Relaxed structures: Nb2GaC

Films of Nb2GaC with (11-20) faces were cut to different thicknesses. Each has the bulk's composition, and bare surfaces. Indices refer to the conventional cell of the ordered crystal (R-3m). The in-plane lattice was held at the bulk's, and all atoms relaxed.

The (11-20) surface of Nb2GaC (R-3m), 4.7 Å film, relaxed in r2SCAN:
12
Lattice="7.0423 -0.0051 0 -1.4035 5.269 0 0 0 16.1246" pbc="T T F"
C 3.521 -0.003 6.544
Nb 1.991 1.413 6.593
Ga -0.702 2.635 6.634
Nb 3.648 3.851 6.593
Ga 0 0 8.062
Nb 4.484 1.162 8.062
C 2.819 2.632 8.062
Nb 1.155 4.102 8.062
Nb 1.991 1.413 9.532
Ga -0.702 2.635 9.491
Nb 3.648 3.851 9.532
C 3.521 -0.003 9.58

The (11-20) surface of Nb2GaC (R-3m), 4.7 Å film, relaxed in PBEsol:
12
Lattice="7.0057 -0.0007 0 -1.3929 5.2294 0 0 0 16.1246" pbc="T T F"
C 3.503 0 6.546
Nb 1.967 1.391 6.614
Ga -0.696 2.615 6.636
Nb 3.645 3.837 6.614
Ga 0 0 8.062
Nb 4.458 1.159 8.062
C 2.806 2.614 8.062
Nb 1.155 4.07 8.062
Nb 1.967 1.391 9.51
Ga -0.696 2.615 9.489
Nb 3.645 3.837 9.51
C 3.503 0 9.578

The (11-20) surface of Nb2GaC (R-3m), 6.2 Å film, relaxed in r2SCAN:
16
Lattice="7.0423 -0.0051 0 -1.4035 5.269 0 0 0 17.687" pbc="T T F"
C 3.521 -0.003 6.502
Nb 1.984 1.41 6.579
Nb 3.654 3.854 6.579
Ga -0.702 2.635 6.679
Ga 0 0 7.961
Nb 4.449 1.179 8.03
Nb 1.19 4.085 8.03
C 2.819 2.632 8.077
C 3.521 -0.003 9.61
Nb 1.892 1.451 9.657
Ga -0.702 2.635 9.726
Nb 3.747 3.813 9.657
Ga 0 0 11.008
Nb 4.356 1.219 11.108
Nb 1.283 4.045 11.108
C 2.819 2.632 11.185

The (11-20) surface of Nb2GaC (R-3m), 6.2 Å film, relaxed in PBEsol:
16
Lattice="7.0057 -0.0007 0 -1.3929 5.2294 0 0 0 17.687" pbc="T T F"
C 3.503 0 6.501
Nb 1.944 1.365 6.624
Nb 3.669 3.864 6.624
Ga -0.696 2.615 6.654
Ga 0 0 8.008
Nb 4.42 1.175 8.036
Nb 1.193 4.054 8.036
C 2.806 2.614 8.072
C 3.503 0 9.615
Nb 1.889 1.439 9.651
Ga -0.696 2.615 9.679
Nb 3.724 3.789 9.651
Ga 0 0 11.033
Nb 4.366 1.249 11.062
Nb 1.247 3.98 11.062
C 2.806 2.614 11.186

The (11-20) surface of Nb2GaC (R-3m), 7.8 Å film, relaxed in r2SCAN:
20
Lattice="7.0423 -0.0051 0 -1.4035 5.269 0 0 0 19.2493" pbc="T T F"
C 3.521 -0.003 6.486
Nb 1.98 1.392 6.588
Ga -0.702 2.635 6.643
Nb 3.659 3.872 6.588
Ga 0 0 7.931
Nb 4.461 1.176 8.025
Nb 1.178 4.088 8.025
C 2.819 2.632 8.064
C 3.521 -0.003 9.625
Nb 1.9 1.448 9.625
Ga -0.702 2.635 9.625
Nb 3.739 3.816 9.625
Nb 4.461 1.176 11.224
C 2.819 2.632 11.185
Nb 1.178 4.088 11.224
Ga 0 0 11.318
Ga -0.702 2.635 12.607
Nb 1.98 1.392 12.661
Nb 3.659 3.872 12.661
C 3.521 -0.003 12.763

The (11-20) surface of Nb2GaC (R-3m), 7.8 Å film, relaxed in PBEsol:
20
Lattice="7.0057 -0.0007 0 -1.3929 5.2294 0 0 0 19.2493" pbc="T T F"
C 3.503 0 6.505
Nb 1.944 1.359 6.629
Nb 3.669 3.87 6.629
Ga -0.696 2.615 6.653
Ga 0 0 8.001
Nb 4.435 1.173 8.04
Nb 1.178 4.056 8.04
C 2.806 2.614 8.059
C 3.503 0 9.625
Nb 1.897 1.442 9.625
Ga -0.696 2.615 9.625
Nb 3.716 3.787 9.625
Ga 0 0 11.248
Nb 4.435 1.173 11.209
C 2.806 2.614 11.19
Nb 1.178 4.056 11.209
Nb 1.944 1.359 12.62
Ga -0.696 2.615 12.596
Nb 3.669 3.87 12.62
C 3.503 0 12.745

The (11-20) surface of Nb2GaC (R-3m), 9.4 Å film, relaxed in r2SCAN:
24
Lattice="7.0423 -0.0051 0 -1.4035 5.269 0 0 0 20.8116" pbc="T T F"
C 3.521 -0.003 6.487
Nb 1.981 1.408 6.573
Ga -0.702 2.635 6.62
Nb 3.658 3.856 6.573
Ga 0 0 7.886
Nb 4.453 1.181 8.015
Nb 1.186 4.083 8.015
C 2.819 2.632 8.068
C 3.521 -0.003 9.619
Nb 1.897 1.439 9.621
Ga -0.702 2.635 9.589
Nb 3.742 3.825 9.621
Ga 0 0 11.222
Nb 4.444 1.19 11.191
C 2.819 2.632 11.193
Nb 1.195 4.074 11.191
C 3.521 -0.003 12.743
Nb 1.888 1.448 12.797
Nb 3.751 3.816 12.797
Ga -0.702 2.635 12.926
Ga 0 0 14.191
Nb 4.36 1.221 14.238
Nb 1.279 4.043 14.238
C 2.819 2.632 14.325

The (11-20) surface of Nb2GaC (R-3m), 9.4 Å film, relaxed in PBEsol:
24
Lattice="7.0057 -0.0007 0 -1.3929 5.2294 0 0 0 20.8116" pbc="T T F"
C 3.503 0 6.503
Nb 1.955 1.381 6.614
Ga -0.696 2.615 6.624
Nb 3.658 3.847 6.614
Ga 0 0 7.944
Nb 4.428 1.177 8.036
Nb 1.185 4.052 8.036
C 2.806 2.614 8.078
C 3.503 0 9.619
Nb 1.89 1.435 9.628
Ga -0.696 2.615 9.609
Nb 3.723 3.794 9.628
Ga 0 0 11.202
Nb 4.419 1.179 11.184
C 2.806 2.614 11.193
Nb 1.194 4.05 11.184
C 3.503 0 12.734
Nb 1.881 1.437 12.775
Nb 3.731 3.791 12.775
Ga -0.696 2.615 12.868
Ga 0 0 14.188
Nb 4.355 1.233 14.198
Nb 1.258 3.996 14.198
C 2.806 2.614 14.308
